Relaxed structures: CaFeNiSi2

The Fe and Ni atoms of CaFeNiSi2 were arranged in different patterns on the sites that they share. All patterns used one cell of 15 atoms with 6 of these sites, and the atoms and the lattice relaxed.

CaFeNiSi2 (I-4m2), relaxed in PBEsol:
{"group": "I-4m2", "cell": {"a": 3.86, "c": 9.867}, "sites": [["Ca", "2a", 0, 0, 0], ["Fe", "2c", 0, 0.5, 0.25], ["Ni", "2d", 0, 0.5, 0.75], ["Si", "4e", 0, 0, 0.3703]]}

CaFeNiSi2 (I-4m2), relaxed in r2SCAN+rVV10:
{"group": "I-4m2", "cell": {"a": 3.875, "c": 9.887}, "sites": [["Ca", "2a", 0, 0, 0], ["Fe", "2c", 0, 0.5, 0.25], ["Ni", "2d", 0, 0.5, 0.75], ["Si", "4e", 0, 0, 0.369]]}

CaFeNiSi2 (F222), relaxed in PBEsol:
{"group": "F222", "cell": {"a": 5.465, "b": 9.849, "c": 16.426}, "sites": [["Ca", "4b", 0, 0, 0.5], ["Ca", "8g", 0, 0, 0.1672], ["Fe", "4d", 0.25, 0.25, 0.75], ["Fe", "8h", 0.25, 0.25, 0.5813], ["Ni", "4c", 0.25, 0.25, 0.25], ["Ni", "8h", 0.25, 0.25, 0.0843], ["Si", "8f", 0, 0.1292, 0], ["Si", "16k", 0.0104, 0.1304, 0.6664]]}

CaFeNiSi2 (F222), relaxed in r2SCAN+rVV10:
{"group": "F222", "cell": {"a": 5.486, "b": 9.876, "c": 16.478}, "sites": [["Ca", "4a", 0, 0, 0], ["Ca", "8g", 0, 0, 0.3329], ["Fe", "4c", 0.25, 0.25, 0.25], ["Fe", "8h", 0.25, 0.25, 0.0811], ["Ni", "4d", 0.25, 0.25, 0.75], ["Ni", "8h", 0.25, 0.25, 0.5845], ["Si", "8f", 0, 0.1303, 0.5], ["Si", "16k", 0.0113, 0.1316, 0.1664]]}

CaFeNiSi2 (C2), relaxed in PBEsol:
{"group": "C2", "cell": {"a": 5.525, "b": 16.394, "c": 5.618, "beta": 119.45}, "sites": [["Ca", "2a", 0, 0.3337, 0], ["Ca", "2a", 0, 0.6669, 0], ["Ca", "2a", 0, 0.9995, 0], ["Fe", "2b", 0, 0.4163, 0.5], ["Fe", "2b", 0, 0.7489, 0.5], ["Fe", "2b", 0, 0.9178, 0.5], ["Ni", "2b", 0, 0.0848, 0.5], ["Ni", "2b", 0, 0.2489, 0.5], ["Ni", "2b", 0, 0.5834, 0.5], ["Si", "4c", 0.1277, 0.8346, 0.2658], ["Si", "4c", 0.1311, 0.498, 0.2636], ["Si", "4c", 0.1335, 0.1674, 0.2562]]}

CaFeNiSi2 (C2), relaxed in r2SCAN+rVV10:
{"group": "C2", "cell": {"a": 5.542, "b": 16.461, "c": 5.634, "beta": 119.46}, "sites": [["Ca", "2a", 0, 0.0005, 0], ["Ca", "2a", 0, 0.3331, 0], ["Ca", "2a", 0, 0.6663, 0], ["Fe", "2b", 0, 0.0837, 0.5], ["Fe", "2b", 0, 0.5821, 0.5], ["Fe", "2b", 0, 0.7512, 0.5], ["Ni", "2b", 0, 0.2513, 0.5], ["Ni", "2b", 0, 0.415, 0.5], ["Ni", "2b", 0, 0.9167, 0.5], ["Si", "4c", 0.123, 0.8325, 0.2577], ["Si", "4c", 0.1339, 0.5021, 0.2664], ["Si", "4c", 0.1401, 0.1654, 0.2691]]}
